Relaxed structures: Y2O3

In Y2O3, one O atom in 24 was replaced by Si, P or Se. All runs used one cell of 40 atoms, in which the atoms and the lattice relaxed.

Y2O3 (Ia-3), relaxed in HISS:
{"group": "Ia-3", "cell": {"a": 10.573}, "sites": [["O", "48e", 0.1096, 0.1516, 0.6198], ["Y", "8b", 0.25, 0.25, 0.25], ["Y", "24d", 0, 0.25, 0.4673]]}

Si substituting for O in Y2O3 (Ia-3), 1 in 24, relaxed in HSE06:
40
Lattice="-5.4297 5.3538 5.3264 5.4662 -5.2443 5.2538 5.3983 5.2126 -5.2171" pbc="T T T"
Y 5.008 5.204 -2.552
Y 8.049 2.55 -2.528
Y 2.737 7.827 -2.426
O 6.581 1.52 -1.153
O 4.172 3.591 -1.179
O 1.586 1.321 -1.149
O 4.016 6.592 -0.847
Y 8.17 0.197 0.084
Y 2.841 5.068 0.194
Y 0.034 7.807 0.333
Y 5.397 2.618 0.421
O 3.674 1.307 1.127
O 1.191 3.709 1.225
O -1.229 1.632 1.302
O 1.664 6.537 1.334
O 1.31 -1.158 1.638
O -1.285 6.37 1.623
O 6.566 1.069 1.711
O 4.158 4.118 1.724
Y 4.658 0.035 2.639
Y -2.588 7.858 2.618
Y 2.627 2.668 2.678
Y 0.343 5.274 2.718
Si 7.259 -0.159 2.834
O 1.315 1.142 3.695
O -1.309 4.168 3.755
O 4.112 6.423 3.811
O 4.101 1.662 4.044
O 6.687 3.694 4.086
O 3.778 -1.284 4.179
O 1.641 4.053 4.155
Y 5.392 -2.652 4.968
Y 0.064 2.753 5.118
Y 2.674 0.346 5.326
Y -2.777 4.988 5.322
O 4.036 3.954 6.308
O 1.645 -1.281 6.483
O 1.282 1.597 6.602
O -1.334 3.724 6.598
Y 0.384 0.056 7.973

Si substituting for O in Y2O3 (Ia-3), 1 in 24, relaxed in PBEsol:
40
Lattice="-5.404 5.3298 5.3005 5.4411 -5.2261 5.2345 5.3703 5.1919 -5.197" pbc="T T T"
Y 8.009 2.54 -2.515
Y 4.978 5.183 -2.546
Y 2.717 7.793 -2.421
O 6.544 1.508 -1.153
O 4.146 3.58 -1.174
O 1.579 1.318 -1.14
O 3.988 6.564 -0.855
Y 8.125 0.198 0.086
Y 2.828 5.042 0.195
Y 0.036 7.772 0.328
Y 5.372 2.606 0.418
O 3.656 1.306 1.117
O 1.184 3.696 1.22
O -1.223 1.624 1.296
O 1.654 6.511 1.321
O 1.301 -1.155 1.628
O -1.282 6.338 1.607
O 6.541 1.071 1.698
O 4.134 4.096 1.717
Y 4.645 0.034 2.626
Y -2.576 7.818 2.608
Y 2.613 2.652 2.665
Y 0.34 5.249 2.703
Si 7.241 -0.169 2.824
O 1.305 1.136 3.685
O -1.306 4.148 3.741
O 4.086 6.393 3.792
O 4.084 1.655 4.026
O 6.65 3.677 4.063
O 1.633 4.032 4.134
O 3.766 -1.283 4.162
Y 5.37 -2.642 4.948
Y 0.066 2.741 5.096
Y 2.661 0.34 5.302
Y -2.763 4.965 5.296
O 4.011 3.932 6.287
O 1.638 -1.279 6.456
O 1.273 1.587 6.578
O -1.327 3.703 6.568
Y 0.381 0.052 7.94

Si substituting for O in Y2O3 (Ia-3), 1 in 24, relaxed in r2SCAN:
40
Lattice="-5.444 5.3642 5.3346 5.4839 -5.2557 5.2665 5.4099 5.2212 -5.2263" pbc="T T T"
Y 5.027 5.213 -2.558
Y 8.069 2.552 -2.53
Y 2.74 7.84 -2.432
O 6.597 1.518 -1.154
O 4.191 3.595 -1.18
O 1.59 1.327 -1.147
O 4.026 6.603 -0.852
Y 8.191 0.195 0.086
Y 2.851 5.076 0.193
Y 0.034 7.82 0.331
Y 5.414 2.62 0.422
O 3.682 1.314 1.123
O 1.193 3.715 1.228
O -1.234 1.635 1.305
O 1.669 6.549 1.332
O 1.315 -1.158 1.641
O -1.289 6.378 1.623
O 6.588 1.067 1.718
O 4.168 4.125 1.729
Y 4.666 0.034 2.646
Y -2.594 7.873 2.627
Y 2.635 2.674 2.682
Y 0.342 5.283 2.722
Si 7.266 -0.17 2.849
O 1.321 1.141 3.703
O -1.314 4.177 3.761
O 4.12 6.432 3.818
O 4.114 1.67 4.053
O 6.704 3.699 4.093
O 3.784 -1.29 4.192
O 1.648 4.059 4.164
Y 5.409 -2.654 4.981
Y 0.066 2.758 5.131
Y 2.682 0.344 5.34
Y -2.784 5.001 5.329
O 4.049 3.961 6.323
O 1.654 -1.286 6.498
O 1.286 1.6 6.618
O -1.338 3.727 6.609
Y 0.384 0.056 7.99

Si substituting for O in Y2O3 (Ia-3), 1 in 24, relaxed in r2SCAN+D3(BJ)-ATM:
40
Lattice="-5.4331 5.3526 5.3215 5.4746 -5.2449 5.2558 5.3972 5.2084 -5.2139" pbc="T T T"
Y 5.016 5.2 -2.552
Y 8.051 2.544 -2.522
Y 2.733 7.82 -2.427
O 6.582 1.512 -1.15
O 4.184 3.585 -1.177
O 1.588 1.325 -1.142
O 4.016 6.588 -0.851
Y 8.175 0.194 0.089
Y 2.844 5.063 0.192
Y 0.034 7.8 0.329
Y 5.403 2.613 0.422
O 3.674 1.312 1.119
O 1.19 3.706 1.225
O -1.23 1.633 1.301
O 1.666 6.534 1.328
O 1.313 -1.155 1.638
O -1.288 6.361 1.619
O 6.574 1.063 1.716
O 4.159 4.115 1.727
Y 4.655 0.033 2.64
Y -2.588 7.855 2.621
Y 2.629 2.667 2.676
Y 0.34 5.27 2.716
Si 7.249 -0.174 2.846
O 1.318 1.137 3.695
O -1.312 4.168 3.752
O 4.11 6.416 3.808
O 4.106 1.667 4.044
O 6.689 3.688 4.084
O 3.776 -1.288 4.185
O 1.645 4.049 4.156
Y 5.401 -2.646 4.969
Y 0.067 2.753 5.121
Y 2.677 0.342 5.328
Y -2.778 4.99 5.315
O 4.041 3.951 6.308
O 1.653 -1.285 6.483
O 1.283 1.597 6.605
O -1.334 3.717 6.594
Y 0.383 0.055 7.973

Si substituting for O in Y2O3 (Ia-3), 1 in 24, relaxed in HISS:
40
Lattice="-5.4234 5.3443 5.3179 5.4599 -5.235 5.2455 5.3928 5.2041 -5.2088" pbc="T T T"
Y 8.042 2.545 -2.524
Y 5.005 5.196 -2.548
Y 2.734 7.812 -2.423
O 4.166 3.585 -1.174
O 1.585 1.318 -1.149
O 6.578 1.516 -1.148
O 4.013 6.579 -0.85
Y 8.161 0.198 0.085
Y 2.838 5.059 0.189
Y 0.037 7.794 0.333
Y 5.393 2.612 0.421
O 3.668 1.305 1.126
O 1.192 3.702 1.221
O -1.232 1.628 1.298
O 1.662 6.525 1.333
O 1.308 -1.158 1.635
O -1.28 6.359 1.62
O 6.555 1.066 1.714
O 4.155 4.11 1.72
Y 4.65 0.035 2.635
Y -2.585 7.848 2.612
Y 2.626 2.667 2.673
Y 0.343 5.266 2.714
Si 7.241 -0.158 2.831
O 1.313 1.143 3.69
O -1.306 4.16 3.749
O 4.11 6.415 3.805
O 4.096 1.659 4.039
O 6.682 3.688 4.08
O 1.64 4.048 4.148
O 3.77 -1.282 4.172
Y 5.387 -2.644 4.96
Y 0.065 2.747 5.107
Y 2.673 0.344 5.319
Y -2.773 4.981 5.311
O 4.032 3.95 6.302
O 1.645 -1.279 6.477
O 1.283 1.595 6.59
O -1.333 3.718 6.587
Y 0.382 0.056 7.96

P substituting for O in Y2O3 (Ia-3), 1 in 24, spin-polarized, relaxed in HSE06:
40
Lattice="-5.4143 5.37 5.2742 5.5197 -5.3199 5.3291 5.3019 5.2081 -5.2242" pbc="T T T"
Y 4.963 5.192 -2.574
Y 8.004 2.52 -2.515
Y 2.576 7.796 -2.503
O 6.556 1.47 -1.161
O 4.266 3.578 -1.193
O 1.564 1.289 -1.127
O 3.858 6.554 -0.978
Y 8.086 0.178 0.145
Y 2.84 5.02 0.217
Y -0.041 7.855 0.338
Y 5.409 2.601 0.422
O 3.66 1.3 1.119
O 1.181 3.682 1.245
O -1.25 1.61 1.281
O 1.624 6.536 1.272
O 1.321 -1.188 1.633
O 6.591 1.104 1.649
O -1.3 6.371 1.581
O 4.142 4.088 1.741
Y 4.695 0.057 2.617
Y -2.584 7.835 2.637
Y 2.627 2.65 2.69
Y 0.325 5.253 2.685
P 7.064 -0.601 3.26
O 1.318 1.122 3.712
O -1.322 4.14 3.704
O 4.063 6.409 3.802
O 4.111 1.653 4.066
O 6.633 3.619 4.12
O 3.798 -1.297 4.184
O 1.609 4.02 4.16
Y 5.422 -2.683 5.005
Y 0.047 2.694 5.064
Y 2.706 0.326 5.342
Y -2.751 4.975 5.267
O 3.938 3.925 6.412
O 1.726 -1.289 6.535
O -1.291 3.726 6.547
O 1.294 1.585 6.616
Y 0.448 0.017 8.01

P substituting for O in Y2O3 (Ia-3), 1 in 24, spin-polarized, relaxed in PBEsol:
40
Lattice="-5.3892 5.3454 5.2502 5.4956 -5.2918 5.3027 5.2784 5.1816 -5.1968" pbc="T T T"
Y 4.935 5.168 -2.561
Y 7.97 2.504 -2.498
Y 2.565 7.746 -2.476
O 6.52 1.46 -1.154
O 4.229 3.563 -1.187
O 1.554 1.289 -1.116
O 3.851 6.524 -0.963
Y 8.053 0.171 0.15
Y 2.819 4.989 0.21
Y -0.035 7.809 0.337
Y 5.379 2.594 0.42
O 3.643 1.299 1.112
O 1.173 3.668 1.24
O -1.243 1.604 1.278
O 1.614 6.505 1.266
O 1.318 -1.183 1.629
O 6.552 1.101 1.634
O -1.301 6.337 1.578
O 4.119 4.069 1.732
Y 4.679 0.055 2.608
Y -2.58 7.804 2.625
Y 2.614 2.634 2.679
Y 0.321 5.228 2.678
P 7.079 -0.539 3.188
O 1.314 1.112 3.702
O -1.319 4.115 3.694
O 4.041 6.374 3.79
O 4.097 1.646 4.048
O 6.604 3.607 4.1
O 1.604 4.001 4.141
O 3.798 -1.294 4.17
Y 5.403 -2.668 4.985
Y 0.052 2.684 5.05
Y -2.737 4.954 5.245
Y 2.695 0.322 5.321
O 3.933 3.903 6.373
O 1.717 -1.288 6.506
O -1.282 3.709 6.523
O 1.288 1.581 6.593
Y 0.443 0.018 7.974

P substituting for O in Y2O3 (Ia-3), 1 in 24, spin-polarized, relaxed in r2SCAN:
40
Lattice="-5.4252 5.3809 5.2818 5.5357 -5.3347 5.3459 5.3093 5.2191 -5.2357" pbc="T T T"
Y 4.977 5.206 -2.584
Y 8.02 2.526 -2.518
Y 2.577 7.816 -2.515
O 6.567 1.469 -1.163
O 4.283 3.587 -1.197
O 1.567 1.292 -1.123
O 3.858 6.567 -0.99
Y 8.103 0.175 0.147
Y 2.851 5.032 0.219
Y -0.043 7.87 0.333
Y 5.423 2.606 0.423
O 3.668 1.306 1.115
O -1.252 1.614 1.282
O 1.184 3.687 1.251
O 1.627 6.552 1.269
O 1.326 -1.189 1.637
O -1.303 6.377 1.579
O 6.608 1.105 1.653
O 4.153 4.093 1.748
Y 4.709 0.058 2.622
Y -2.583 7.846 2.649
Y 2.634 2.654 2.694
Y 0.325 5.262 2.689
P 7.059 -0.638 3.302
O 1.322 1.121 3.722
O -1.326 4.148 3.708
O 4.068 6.419 3.807
O 4.124 1.659 4.075
O 6.645 3.623 4.129
O 3.802 -1.302 4.195
O 1.614 4.025 4.171
Y 5.438 -2.685 5.021
Y 0.048 2.696 5.076
Y -2.755 4.987 5.275
Y 2.714 0.324 5.355
O 3.943 3.929 6.431
O 1.738 -1.295 6.553
O 1.297 1.587 6.634
O -1.291 3.731 6.558
Y 0.45 0.017 8.031

P substituting for O in Y2O3 (Ia-3), 1 in 24, spin-polarized, relaxed in r2SCAN+D3(BJ)-ATM:
40
Lattice="-5.4143 5.3696 5.2699 5.526 -5.3226 5.3344 5.2975 5.2062 -5.223" pbc="T T T"
Y 4.966 5.194 -2.578
Y 8.003 2.518 -2.511
Y 2.571 7.794 -2.506
O 6.551 1.465 -1.16
O 4.271 3.578 -1.194
O 1.564 1.291 -1.118
O 3.852 6.553 -0.984
Y 8.088 0.173 0.149
Y 2.844 5.018 0.218
Y -0.043 7.849 0.332
Y 5.412 2.6 0.422
O 3.659 1.304 1.111
O 1.181 3.678 1.248
O -1.249 1.612 1.279
O 1.623 6.537 1.265
O 1.324 -1.186 1.635
O 6.591 1.1 1.649
O -1.303 6.36 1.576
O 4.144 4.084 1.746
Y 4.699 0.058 2.617
Y -2.581 7.83 2.642
Y 2.628 2.647 2.689
Y 0.323 5.249 2.684
P 7.052 -0.626 3.286
O 1.321 1.116 3.714
O -1.324 4.139 3.701
O 4.059 6.403 3.799
O 4.118 1.657 4.066
O 6.632 3.614 4.121
O 3.796 -1.3 4.189
O 1.612 4.016 4.163
Y 5.429 -2.676 5.01
Y 0.051 2.691 5.069
Y 2.709 0.322 5.345
Y -2.749 4.977 5.263
O 3.937 3.919 6.414
O 1.736 -1.294 6.539
O -1.286 3.722 6.545
O 1.294 1.586 6.622
Y 0.449 0.016 8.015

P substituting for O in Y2O3 (Ia-3), 1 in 24, spin-polarized, relaxed in HISS:
40
Lattice="-5.4057 5.3605 5.2634 5.5131 -5.3201 5.3304 5.2923 5.207 -5.2232" pbc="T T T"
Y 4.961 5.192 -2.579
Y 7.993 2.524 -2.516
Y 2.569 7.802 -2.521
O 6.55 1.467 -1.161
O 4.273 3.581 -1.191
O 1.564 1.284 -1.126
O 3.835 6.543 -1.004
Y 8.07 0.183 0.141
Y 2.849 5.016 0.219
Y -0.042 7.849 0.33
Y 5.41 2.594 0.423
O 3.656 1.299 1.113
O 1.187 3.676 1.242
O -1.25 1.606 1.273
O 1.622 6.53 1.264
O 1.317 -1.189 1.628
O -1.292 6.36 1.568
O 6.59 1.098 1.655
O 4.143 4.077 1.741
Y 4.693 0.061 2.608
Y -2.568 7.816 2.638
Y 2.626 2.648 2.683
Y 0.328 5.246 2.674
P 7.006 -0.673 3.328
O 1.312 1.125 3.708
O -1.316 4.134 3.694
O 4.058 6.404 3.788
O 4.105 1.651 4.061
O 6.623 3.611 4.114
O 3.78 -1.295 4.175
O 1.605 4.014 4.152
Y 5.413 -2.679 5.003
Y 0.045 2.684 5.048
Y 2.704 0.324 5.334
Y -2.745 4.967 5.255
O 3.918 3.919 6.423
O 1.73 -1.288 6.533
O -1.289 3.719 6.531
O 1.293 1.579 6.606
Y 0.45 0.014 8.004

Se substituting for O in Y2O3 (Ia-3), 1 in 24, relaxed in HSE06:
40
Lattice="-5.3918 5.3786 5.268 5.5098 -5.3917 5.3991 5.2569 5.2569 -5.2811" pbc="T T T"
Y 4.922 5.231 -2.622
Y 2.524 7.876 -2.61
Y 7.977 2.558 -2.544
O 6.522 1.487 -1.212
O 4.254 3.624 -1.231
O 1.572 1.246 -1.134
O 3.76 6.573 -1.063
Y 8.019 0.197 0.139
Y 2.848 5.034 0.246
Y -0.06 7.916 0.308
Y 5.399 2.624 0.396
O 3.631 1.307 1.114
O 1.612 6.566 1.233
O -1.253 1.592 1.282
O 1.18 3.678 1.293
O -1.287 6.385 1.53
O 1.316 -1.212 1.639
O 6.554 1.174 1.582
O 4.126 4.088 1.746
Y 4.724 0.096 2.578
Y -2.545 7.805 2.629
Y 2.617 2.65 2.705
Y 0.324 5.261 2.668
Se 6.9 -0.895 3.524
O 1.306 1.121 3.73
O -1.322 4.142 3.688
O 4.033 6.428 3.789
O 4.115 1.633 4.076
O 6.582 3.59 4.129
O 3.773 -1.316 4.191
O 1.59 4.018 4.177
Y 5.413 -2.757 5.074
Y 0.034 2.665 5.05
Y 2.707 0.298 5.346
Y -2.736 4.965 5.263
O -1.255 3.736 6.549
O 3.862 3.899 6.484
O 1.749 -1.296 6.586
O 1.286 1.562 6.647
Y 0.473 -0.025 8.062

Se substituting for O in Y2O3 (Ia-3), 1 in 24, relaxed in PBEsol:
40
Lattice="-5.3677 5.3565 5.2418 5.491 -5.37 5.3785 5.2285 5.2309 -5.2553" pbc="T T T"
Y 4.892 5.207 -2.613
Y 2.505 7.833 -2.594
Y 7.939 2.542 -2.527
O 6.488 1.472 -1.201
O 4.228 3.608 -1.223
O 1.558 1.249 -1.119
O 3.739 6.543 -1.062
Y 7.985 0.192 0.143
Y 2.834 5.008 0.247
Y -0.062 7.876 0.308
Y 5.372 2.613 0.398
O 3.618 1.305 1.105
O 1.598 6.538 1.221
O -1.245 1.586 1.276
O 1.176 3.665 1.282
O -1.285 6.346 1.519
O 1.314 -1.206 1.634
O 6.524 1.161 1.575
O 4.108 4.064 1.742
Y 4.705 0.091 2.571
Y -2.532 7.767 2.624
Y 2.605 2.634 2.693
Y 0.322 5.235 2.656
Se 6.885 -0.881 3.502
O 1.301 1.109 3.721
O -1.317 4.119 3.676
O 4.009 6.397 3.77
O 4.101 1.626 4.058
O 6.549 3.576 4.112
O 3.771 -1.312 4.178
O 1.581 3.997 4.157
Y 0.036 2.651 5.031
Y 5.394 -2.739 5.051
Y -2.724 4.945 5.238
Y 2.698 0.296 5.326
O -1.248 3.722 6.52
O 3.845 3.877 6.456
O 1.746 -1.297 6.56
O 1.283 1.558 6.625
Y 0.475 -0.025 8.03

Se substituting for O in Y2O3 (Ia-3), 1 in 24, relaxed in r2SCAN:
40
Lattice="-5.404 5.3902 5.2768 5.526 -5.4052 5.4137 5.2663 5.2675 -5.2918" pbc="T T T"
Y 4.934 5.242 -2.63
Y 2.525 7.889 -2.614
Y 7.994 2.561 -2.547
O 6.532 1.487 -1.213
O 4.263 3.633 -1.234
O 1.573 1.253 -1.13
O 3.767 6.586 -1.066
Y 8.038 0.193 0.142
Y 2.855 5.043 0.246
Y -0.062 7.93 0.307
Y 5.411 2.631 0.397
O 3.641 1.311 1.114
O 1.615 6.58 1.229
O -1.254 1.595 1.286
O 1.182 3.684 1.294
O -1.292 6.392 1.533
O 1.323 -1.212 1.645
O 6.567 1.175 1.584
O 4.136 4.096 1.751
Y 4.739 0.094 2.584
Y -2.551 7.82 2.636
Y 2.625 2.654 2.711
Y 0.323 5.271 2.672
Se 6.919 -0.896 3.535
O 1.311 1.118 3.74
O -1.324 4.151 3.696
O 4.04 6.438 3.794
O 4.129 1.637 4.084
O 6.595 3.596 4.139
O 3.786 -1.32 4.204
O 1.594 4.025 4.186
Y 5.426 -2.762 5.09
Y 0.036 2.669 5.063
Y -2.742 4.978 5.272
Y 2.716 0.296 5.36
O 3.871 3.904 6.496
O 1.758 -1.301 6.602
O -1.255 3.744 6.562
O 1.289 1.567 6.665
Y 0.475 -0.027 8.082

Se substituting for O in Y2O3 (Ia-3), 1 in 24, relaxed in r2SCAN+D3(BJ)-ATM:
40
Lattice="-5.3918 5.3795 5.2643 5.5158 -5.3948 5.4036 5.2522 5.2552 -5.2796" pbc="T T T"
Y 4.922 5.231 -2.625
Y 2.517 7.87 -2.608
Y 7.975 2.553 -2.539
O 6.516 1.481 -1.206
O 4.251 3.624 -1.231
O 1.568 1.251 -1.125
O 3.757 6.573 -1.064
Y 8.02 0.189 0.144
Y 2.849 5.032 0.246
Y -0.062 7.911 0.305
Y 5.397 2.626 0.395
O 3.633 1.309 1.111
O 1.609 6.566 1.224
O -1.25 1.593 1.284
O 1.178 3.675 1.292
O -1.29 6.375 1.528
O 1.322 -1.209 1.643
O 6.551 1.172 1.58
O 4.126 4.085 1.75
Y 4.729 0.094 2.58
Y -2.545 7.802 2.631
Y 2.618 2.647 2.705
Y 0.321 5.259 2.667
Se 6.907 -0.892 3.526
O 1.309 1.113 3.733
O -1.322 4.141 3.689
O 4.028 6.422 3.785
O 4.121 1.634 4.075
O 6.579 3.587 4.129
O 3.78 -1.319 4.198
O 1.591 4.015 4.177
Y 5.417 -2.755 5.08
Y 0.037 2.663 5.055
Y 2.711 0.294 5.349
Y -2.736 4.969 5.26
O -1.252 3.737 6.549
O 3.862 3.893 6.481
O 1.757 -1.302 6.589
O 1.286 1.565 6.652
Y 0.474 -0.026 8.066
